Crystal record: YCo3Ga2 (P6/mmm)

The starting structure is Materials Project mp-30557.

Method
VASP relaxed the atoms and the lattice in PBE, with PBE PAW potentials (Co, Ga_d, Y_sv), a 520 eV cutoff, Gaussian smearing of 0.1 eV and 4×4×7 k-points along the computed cell's own vectors. The spins are collinear and spin–orbit coupling is left out, so no moment has an orbital part. An atom's moment is the part within a sphere round it, so the atoms' moments needn't add up to the cell's. In a test, such moments on V to Ni lay typically 0.2 to 0.4 μB from measured ordered moments. In a test, a search of spin orders like the one below ended with antiparallel spins for three in four known antiferromagnets, and with parallel ones for seven in eight ferromagnets.

Computing times, on virtual CPUs of a shared Intel Xeon server
Method | k-points | Work | Runs | Total CPU time
PBE (VASP) | 4×4×7 | 1 cell of 18 atoms, relaxed | 4 | 2.4 h
A total includes any relaxation, mostly from another method's geometry, and further runs for band edges, spin states, other properties or references, whose cells and meshes can differ.

The PBE formation energy is against the pure elements, each relaxed by the same method, and has no fitted corrections. In a test on known compounds, such values lay typically 0.05 eV per atom from measured enthalpies, and over 0.18 in one case of ten. It doesn't show whether the crystal is stable against other compounds.

Structure
The crystal is hexagonal (P6/mmm). Its 18-atom cell in POSCAR format:
YCo3Ga2
1.0
8.9776 0 0
-4.4888 7.7748 0
0 0 3.8384
Co Ga Y
9 6 3
Direct
0 0.5 0
0.5 0 0
0.5 0.5 0
0.3649 0.1824 0
0.1824 0.3649 0
0.1824 0.8176 0
0.8176 0.1824 0
0.8176 0.6351 0
0.6351 0.8176 0
0 0.6832 0.5
0.3168 0 0.5
0.6832 0.6832 0.5
0.3168 0.3168 0.5
0.6832 0 0.5
0 0.3168 0.5
0 0 0
0.6667 0.3333 0.5
0.3333 0.6667 0.5

Spin moments in μB, in the same order of atoms:
PBE: 0.84 0.84 0.84 0.20 0.20 0.20 0.20 0.20 0.20 −0.02 −0.02 −0.02 −0.02 −0.02 −0.02 −0.07 −0.08 −0.08

Results
Property | Method and value
Net spin moment of the 18-atom cell | PBE gives 3.15 μB
Formation energy | PBE gives −0.370 eV/atom
Volume | PBE gives 14.88 Å³ per atom

In PBE the state given has parallel spins, and no gap or one of under 0.1 eV. Its spins started with sizes of 2.5 μB on Co. The crystal was first relaxed from a start with parallel spins, and one other pattern of signs was then tried at that geometry. The first state is the one given. The other had antiparallel spins that don't cancel, with a net moment of 1.09 μB for this cell, and lay within 1 meV per atom of Co of it, above or below. So small a difference leaves the true order open. The relaxation kept the symmetry of the atoms and their starting spins. Any distortions of under 0.02 Å were then averaged out.

Experiment
The measured lattice constant a is 8.819 Å (Fremy et al., 1985), while PBE gives 8.978 Å. The measured lattice constant c is 4.056 Å (Fremy et al., 1985), while PBE gives 3.838 Å.